Relaxed structures: SnGe2Se6

In SnGe2Se6, every Se atom was replaced by S or Te. Each began in the structure of SnGe2Se6, and the atoms and the lattice relaxed within its symmetry.

SnGe2Se6 (C2/c), relaxed in r2SCAN (our DFT code):
{"group": "C2/c", "cell": {"a": 13.579, "b": 13.661, "c": 6.272, "beta": 115.29}, "sites": [["Ge", "8f", 0.2091, 0.4193, 0.8333], ["Se", "8f", 0.1059, 0.0832, 0.1004], ["Se", "8f", 0.1255, 0.2803, 0.5968], ["Se", "8f", 0.1468, 0.4289, 0.1303], ["Sn", "4e", 0, 0.1982, 0.75]]}

SnGe2Se6 (C2/c), relaxed in AM05 (VASP):
{"group": "C2/c", "cell": {"a": 13.533, "b": 13.641, "c": 6.286, "beta": 114.73}, "sites": [["Ge", "8f", 0.2096, 0.42, 0.8408], ["Se", "8f", 0.1042, 0.0799, 0.0951], ["Se", "8f", 0.1261, 0.2816, 0.5988], ["Se", "8f", 0.1465, 0.4273, 0.1398], ["Sn", "4e", 0, 0.1971, 0.75]]}

SnGe2S6 (C2/c), relaxed in PBEsol (our DFT code):
{"group": "C2/c", "cell": {"a": 12.838, "b": 12.726, "c": 5.93, "beta": 115.43}, "sites": [["Ge", "8f", 0.2078, 0.4198, 0.8294], ["S", "8f", 0.1077, 0.0803, 0.1], ["S", "8f", 0.1263, 0.2788, 0.5961], ["S", "8f", 0.1452, 0.4273, 0.1244], ["Sn", "4e", 0, 0.197, 0.75]]}

SnGe2S6 (C2/c), relaxed in AM05 (VASP):
{"group": "C2/c", "cell": {"a": 13.053, "b": 13.066, "c": 6.054, "beta": 115.95}, "sites": [["Ge", "8f", 0.2135, 0.4205, 0.8407], ["S", "8f", 0.1047, 0.0881, 0.0913], ["S", "8f", 0.125, 0.2855, 0.6052], ["S", "8f", 0.1554, 0.4298, 0.1361], ["Sn", "4e", 0, 0.2042, 0.75]]}

SnGe2Te6 (C2/c), relaxed in r2SCAN (our DFT code):
{"group": "C2/c", "cell": {"a": 14.692, "b": 14.697, "c": 6.748, "beta": 114.74}, "sites": [["Ge", "8f", 0.2057, 0.4186, 0.8304], ["Sn", "4e", 0, 0.1911, 0.75], ["Te", "8f", 0.1066, 0.0767, 0.1069], ["Te", "8f", 0.1245, 0.2757, 0.5911], ["Te", "8f", 0.1391, 0.4271, 0.1289]]}

SnGe2Te6 (C2/c), relaxed in PBEsol (our DFT code):
{"group": "C2/c", "cell": {"a": 14.23, "b": 14.101, "c": 6.512, "beta": 112.35}, "sites": [["Ge", "8f", 0.2026, 0.4184, 0.8096], ["Sn", "4e", 0, 0.1854, 0.75], ["Te", "8f", 0.1033, 0.0698, 0.1232], ["Te", "8f", 0.1217, 0.272, 0.5561], ["Te", "8f", 0.1293, 0.4201, 0.1171]]}

SnGe2Te6 (C2/c), relaxed in AM05 (VASP):
{"group": "C2/c", "cell": {"a": 14.446, "b": 14.432, "c": 6.642, "beta": 113.04}, "sites": [["Ge", "8f", 0.2058, 0.4186, 0.8266], ["Sn", "4e", 0, 0.1877, 0.75], ["Te", "8f", 0.1029, 0.0718, 0.1106], ["Te", "8f", 0.1216, 0.2766, 0.5742], ["Te", "8f", 0.1358, 0.4237, 0.1314]]}

SnGe2S6 (C2/c), held on the lattice of SnGe2Se6, relaxed in r2SCAN (our DFT code):
{"group": "C2/c", "cell": {"a": 13.577, "b": 13.668, "c": 6.271, "beta": 115.27}, "sites": [["Ge", "8f", 0.2383, 0.4205, 0.8687], ["S", "8f", 0.0942, 0.118, 0.087], ["S", "8f", 0.1242, 0.3086, 0.622], ["S", "8f", 0.2013, 0.4323, 0.1842], ["Sn", "4e", 0, 0.2271, 0.75]]}

SnGe2S6 (C2/c), held on the lattice of SnGe2Se6, relaxed in PBEsol (our DFT code):
{"group": "C2/c", "cell": {"a": 13.298, "b": 13.322, "c": 6.139, "beta": 113.88}, "sites": [["Ge", "8f", 0.2348, 0.4205, 0.8682], ["S", "8f", 0.0931, 0.11, 0.0905], ["S", "8f", 0.1282, 0.3027, 0.6177], ["S", "8f", 0.1926, 0.428, 0.1859], ["Sn", "4e", 0, 0.2213, 0.75]]}

SnGe2S6 (C2/c), held on the lattice of SnGe2Se6, relaxed in AM05 (VASP):
{"group": "C2/c", "cell": {"a": 13.533, "b": 13.641, "c": 6.286, "beta": 114.74}, "sites": [["Ge", "8f", 0.2387, 0.4205, 0.873], ["S", "8f", 0.0926, 0.1169, 0.0848], ["S", "8f", 0.126, 0.3078, 0.6252], ["S", "8f", 0.2007, 0.4316, 0.1886], ["Sn", "4e", 0, 0.2261, 0.75]]}
